Monoclinic Ba4AgAs from first principles

Ba4AgAs was derived from Ba4AuAs (P2/m) by replacing Au by Ag.

The geometry is from r2SCAN (our DFT code, 500 eV cutoff) under symmetry constraints. Values from the hybrid HSE06 (our DFT code) and PBEsol (our DFT code) follow a separate relaxation.

Computing times, on virtual CPUs of a shared AMD EPYC server
Method | k-points | One run
r2SCAN (our DFT code) | 5×8×5 | 1.9 min on 1 CPU
r2SCAN (VASP) | 5×8×5 | not given
PBEsol (our DFT code) | 5×8×5 | 60 s on 1 CPU
r2SCAN+SOC (our DFT code) | 5×8×5 | 1.8 min on 2 CPUs
HSE06 (our DFT code) | 4×7×4 | 64 s on 4 CPUs
One run is the wall time to compute the 6-atom cell from scratch, at fixed geometry with those k-points, plus any analysis of its bands, orbitals and charges, which differs between methods.

HSE06 tends to make a metal's bands too wide and its moments too large, so a GGA is often nearer to measurement. The density of states is a broadened average over interpolated bands, and can be 20% or more from the value at the Fermi level itself.

Property | Method and value
Formation energy (eV/atom) | r2SCAN gives −0.577, HSE06 gives −0.547, PBEsol gives −0.443
Volume per atom (Å³) | r2SCAN gives 52.35, HSE06 gives 52.89, PBEsol gives 48.94
Bulk modulus (GPa) | HSE06 gives 12, PBEsol gives 12
Density of states at E_F (states/eV per atom) | r2SCAN gives 0.86, HSE06 gives 0.71, PBEsol gives 1.06
Shear modulus (GPa) | HSE06 gives 5, PBEsol gives 4
Debye temperature from elasticity (K) | HSE06 gives 99, PBEsol gives 91

It has no band gap in r2SCAN. It has none in HSE06 either. The machine-learned potential PET-MAD-S 1.6 disagrees on the Debye temperature from elasticity, giving 131 K. OFR2 in the program VASP has no result, as it failed a test of convergence.

At 0 K, r2SCAN finds no imaginary vibration at the zone centre.

data_Ba4AgAs
_symmetry_space_group_name_H-M 'P2/m'
_symmetry_Int_Tables_number 10
_cell_length_a 8.264
_cell_length_b 4.759
_cell_length_c 8.452
_cell_angle_alpha 90
_cell_angle_beta 109.12
_cell_angle_gamma 90
loop_
_atom_site_label
_atom_site_fract_x
_atom_site_fract_y
_atom_site_fract_z
As1 0 0.5 0.5
Ba1 0.2308 0 0.7327
Ba2 0.2329 0.5 0.2591
Ag1 0 0 0